Relaxed structures: Ti2CAs

Films of Ti2CAs with (11-20) faces were cut to different thicknesses. Each has the bulk's composition, and bare surfaces. Indices refer to the conventional cell of the ordered crystal (R-3m). The in-plane lattice was held at the bulk's, and all atoms relaxed.

Ti2CAs (R-3m), relaxed in r2SCAN:
{"group": "R-3m", "cell": {"a": 3.239, "c": 17.69}, "sites": [["As", "3b", 0, 0, 0.5], ["C", "3a", 0, 0, 0], ["Ti", "6c", 0, 0, 0.2695]]}

The (11-20) surface of Ti2CAs (R-3m), 4.8 Å film, relaxed in r2SCAN:
12
Lattice="6.1859 -0.0656 0 -1.6391 5.3654 0 0 0 16.1744" pbc="T T F"
As 3.093 -0.033 6.029
Ti 0.779 1.297 6.606
Ti 3.768 4.002 6.606
C -0.82 2.683 6.669
C 0 0 8.087
Ti 4.478 1.374 8.087
As 2.273 2.65 8.087
Ti 0.069 3.926 8.087
C -0.82 2.683 9.505
Ti 0.779 1.297 9.569
Ti 3.768 4.002 9.569
As 3.093 -0.033 10.146

The (11-20) surface of Ti2CAs (R-3m), 4.8 Å film, relaxed in PBEsol:
12
Lattice="6.2625 -0.0049 0 -1.6078 5.263 0 0 0 16.1744" pbc="T T F"
As 3.131 -0.002 6.092
Ti 0.806 1.286 6.627
Ti 3.849 3.972 6.627
C -0.804 2.632 6.666
C 0 0 8.087
Ti 4.582 1.397 8.087
As 2.327 2.629 8.087
Ti 0.073 3.861 8.087
Ti 0.806 1.286 9.548
C -0.804 2.632 9.509
Ti 3.849 3.972 9.548
As 3.131 -0.002 10.083

The (11-20) surface of Ti2CAs (R-3m), 6.3 Å film, relaxed in r2SCAN:
16
Lattice="6.1859 -0.0656 0 -1.6391 5.3654 0 0 0 17.7617" pbc="T T F"
As 3.093 -0.033 6.066
Ti 0.804 1.281 6.622
Ti 3.742 4.018 6.622
C -0.82 2.683 6.668
C 0 0 8.037
Ti 4.514 1.369 7.999
As 2.273 2.65 8.013
Ti 0.033 3.93 7.999
As 3.093 -0.033 9.748
C -0.82 2.683 9.724
Ti 0.852 1.248 9.763
Ti 3.694 4.052 9.763
C 0 0 11.094
Ti 4.562 1.336 11.139
Ti -0.015 3.964 11.139
As 2.273 2.65 11.696

The (11-20) surface of Ti2CAs (R-3m), 6.3 Å film, relaxed in PBEsol:
16
Lattice="6.2625 -0.0049 0 -1.6078 5.263 0 0 0 17.7617" pbc="T T F"
As 3.131 -0.002 6.166
Ti 0.819 1.282 6.663
C -0.804 2.632 6.662
Ti 3.835 3.976 6.663
Ti 4.618 1.4 8.03
Ti 0.036 3.858 8.03
C 0 0 8.061
As 2.327 2.629 8.053
As 3.131 -0.002 9.708
Ti 0.84 1.227 9.732
C -0.804 2.632 9.701
Ti 3.814 4.032 9.732
C 0 0 11.1
Ti 4.639 1.344 11.099
Ti 0.016 3.914 11.099
As 2.327 2.629 11.596

The (11-20) surface of Ti2CAs (R-3m), 7.9 Å film, relaxed in r2SCAN:
20
Lattice="6.1859 -0.0656 0 -1.6391 5.3654 0 0 0 19.3489" pbc="T T F"
As 3.093 -0.033 6.032
Ti 0.8 1.304 6.607
Ti 3.746 3.996 6.607
C -0.82 2.683 6.652
C 0 0 8.031
Ti 4.521 1.38 8.038
As 2.273 2.65 8.022
Ti 0.026 3.92 8.038
As 3.093 -0.033 9.674
Ti 0.807 1.209 9.674
C -0.82 2.683 9.674
Ti 3.74 4.091 9.674
C 0 0 11.318
Ti 4.521 1.38 11.311
As 2.273 2.65 11.327
Ti 0.026 3.92 11.311
Ti 0.8 1.304 12.742
C -0.82 2.683 12.697
Ti 3.746 3.996 12.742
As 3.093 -0.033 13.317

The (11-20) surface of Ti2CAs (R-3m), 7.9 Å film, relaxed in PBEsol:
20
Lattice="6.2625 -0.0049 0 -1.6078 5.263 0 0 0 19.3489" pbc="T T F"
As 3.131 -0.002 6.131
Ti 0.821 1.293 6.656
C -0.804 2.632 6.673
Ti 3.833 3.965 6.656
C 0 0 8.056
Ti 4.62 1.403 8.067
As 2.327 2.629 8.069
Ti 0.035 3.855 8.067
As 3.131 -0.002 9.674
Ti 0.809 1.196 9.674
C -0.804 2.632 9.674
Ti 3.846 4.062 9.674
C 0 0 11.293
Ti 4.62 1.403 11.282
As 2.327 2.629 11.28
Ti 0.035 3.855 11.282
Ti 0.821 1.293 12.693
C -0.804 2.632 12.676
Ti 3.833 3.965 12.693
As 3.131 -0.002 13.217

The (11-20) surface of Ti2CAs (R-3m), 9.5 Å film, relaxed in r2SCAN:
24
Lattice="6.1859 -0.0656 0 -1.6391 5.3654 0 0 0 20.9361" pbc="T T F"
As 3.093 -0.033 6.022
Ti 0.806 1.28 6.588
Ti 3.741 4.019 6.588
C -0.82 2.683 6.651
C 0 0 8.014
Ti 4.516 1.382 8.012
As 2.273 2.65 7.992
Ti 0.031 3.917 8.012
As 3.093 -0.033 9.707
Ti 0.795 1.214 9.685
C -0.82 2.683 9.662
Ti 3.752 4.086 9.685
As 2.273 2.65 11.229
C 0 0 11.274
Ti 4.571 1.403 11.251
Ti -0.024 3.897 11.251
As 3.093 -0.033 12.944
Ti 0.85 1.235 12.924
C -0.82 2.683 12.922
Ti 3.696 4.065 12.924
C 0 0 14.285
Ti 4.56 1.337 14.349
Ti -0.013 3.963 14.349
As 2.273 2.65 14.914

The (11-20) surface of Ti2CAs (R-3m), 9.5 Å film, relaxed in PBEsol:
24
Lattice="6.2625 -0.0049 0 -1.6078 5.263 0 0 0 20.9361" pbc="T T F"
As 3.131 -0.002 6.14
Ti 0.824 1.277 6.654
C -0.804 2.632 6.681
Ti 3.831 3.981 6.654
C 0 0 8.054
Ti 4.615 1.405 8.057
As 2.327 2.629 8.062
Ti 0.04 3.853 8.057
As 3.131 -0.002 9.729
Ti 0.792 1.197 9.689
C -0.804 2.632 9.665
Ti 3.862 4.061 9.689
Ti 4.666 1.43 11.247
As 2.327 2.629 11.207
Ti -0.011 3.829 11.247
C 0 0 11.271
As 3.131 -0.002 12.874
Ti 0.844 1.221 12.879
C -0.804 2.632 12.882
Ti 3.811 4.037 12.879
C 0 0 14.255
Ti 4.635 1.35 14.283
Ti 0.02 3.908 14.283
As 2.327 2.629 14.796
